Trigonal PtBiSn6 from first principles

This crystal was built from NiAgSn6 (R-3) by replacing Ni by Pt, then replacing Ag by Bi.

We optimised the atoms and lattice with plane-wave PBEsol in our DFT code, keeping the symmetry. For comparison we relaxed it with the hybrid HSE06 (our DFT code) and vdW-DF3-opt2 (Quantum ESPRESSO).

Computing times, on virtual CPUs of a shared AMD EPYC server
Method | k-points | One run
PBEsol (our DFT code) | 7×7×7 | 53 s on 1 CPU
vdW-DF3-opt2 (Quantum ESPRESSO) | 7×7×7 | not given
HSE06 (our DFT code) | 6×6×6 | 40 s on 8 CPUs
One run is the wall time to compute the 8-atom cell from scratch, at fixed geometry with those k-points, plus any analysis of its bands, orbitals and charges, which differs between methods.

PBEsol: This metal's shear constants change too much with the k-mesh or smearing to give. HSE06 tends to make a metal's bands too wide and its moments too large, so a GGA is often nearer to measurement. vdW-DF3-opt2 is a nonlocal van der Waals functional of the third generation, whose exchange and kernel were fitted together to molecular dimers. The density of states is a broadened average over interpolated bands, and can be 20% or more from the value at the Fermi level itself.

Property | Method and value
Formation energy (eV/atom) | PBEsol gives −0.119, HSE06 gives −0.050, vdW-DF3-opt2 gives −0.105
Volume per atom (Å³) | PBEsol gives 26.60, HSE06 gives 27.15, vdW-DF3-opt2 gives 27.70
Density of states at E_F (states/eV per atom) | PBEsol gives 0.48, HSE06 gives 0.49, vdW-DF3-opt2 gives 0.49
Highest phonon at Γ (cm⁻¹) | PBEsol gives 161

It has no band gap in PBEsol. It has none in HSE06 either. r2SCAN in our DFT code has no result, as it relaxes the crystal to another structure. The machine-learned potential PET-OMAD-S has no result, as it relaxes the crystal to another structure.

At 0 K, HSE06 finds it unstable against strain.

The crystal is trigonal (R-3). Its primitive cell in fractional coordinates:
a, b, c = 6.499, 6.499, 6.499 Å; α, β, γ = 64.38°, 64.38°, 64.38°
Pt 0 0 0
Bi 0.5 0.5 0.5
Sn 0.0147 0.2097 0.5389
Sn 0.9853 0.7903 0.4611
Sn 0.2097 0.5389 0.0147
Sn 0.7903 0.4611 0.9853
Sn 0.5389 0.0147 0.2097
Sn 0.4611 0.9853 0.7903